Hf3ZrW4Ag4 (I4mm)

This crystal was modelled from HfTaAg (P4/nmm) by replacing Ta by W, then replacing 25% of the Hf by Zr in an ordered pattern.

How was it computed?
Our DFT code relaxed the cell in r2SCAN, with our DFT code's soft PAW datasets, plane waves to 500 eV, Gaussian smearing of 0.1 eV. That geometry also served for the hybrid HSE06 (our DFT code). A copy was also relaxed with PBEsol (our DFT code) and the machine-learned potential PET-OMat-S.

Computing times, on virtual CPUs of a shared AMD EPYC server
Method | k-points | One run
r2SCAN (our DFT code) | 7×7×7 | 2.4 min on 1 CPU
r2SCAN (VASP) | 7×7×7 | not given
PBEsol (our DFT code) | 7×7×7 | 91 s on 1 CPU
r2SCAN+SOC (our DFT code) | 7×7×7 | 1.9 min on 4 CPUs
HSE06 (our DFT code) | 7×7×7 | 74 s on 16 CPUs
PET-OMat-S | n/a | under 1 s on 1 CPU
One run is the wall time to compute the 12-atom cell from scratch, at fixed geometry with those k-points, plus any analysis of its bands, orbitals and charges, which differs between methods.

HSE06 tends to make a metal's bands too wide and its moments too large, so a GGA is often nearer to measurement. The density of states is a broadened average over interpolated bands, and can be 20% or more from the value at the Fermi level itself.

Where are the atoms?
The crystal is tetragonal (I4mm). Its primitive cell in POSCAR format:
Hf3ZrW4Ag4
1.0
-3.3058 3.3058 0
-3.3058 -3.3058 0
3.3058 0 9.8653
Ag Zr Hf W
4 1 3 4
Direct
0.2102 0.2102 0.9205
0.7097 0.7097 0.9194
0.2889 0.7889 0.0777
0.7889 0.2889 0.0777
0.8759 0.8759 0.2519
0.3769 0.3769 0.2538
0.6237 0.1237 0.7473
0.1237 0.6237 0.7473
0.0382 0.0382 0.5764
0.538 0.538 0.5761
0.463 0.963 0.426
0.963 0.463 0.426

What does the calculation predict?
Property | r2SCAN | HSE06 | PBEsol | PET-OMat-S
Formation energy (eV/atom) | −0.022 | n/a | −0.050 | −0.038
Volume per atom (Å³) | 17.97 | n/a | 17.55 | 18.22
Bulk modulus (GPa) | n/a | n/a | 175 | 152
Density of states within 0.4 eV of E_F (states/eV per atom) | 0.45 | 0.37 | 0.49 | n/a
Shear modulus (GPa) | n/a | n/a | 71 | 60
Debye temperature from elasticity (K) | n/a | n/a | 288 | 265

It has no band gap in r2SCAN. It has none in HSE06 either.

What is known of its stability?
At 0 K, PBEsol finds no imaginary vibration at the zone centre.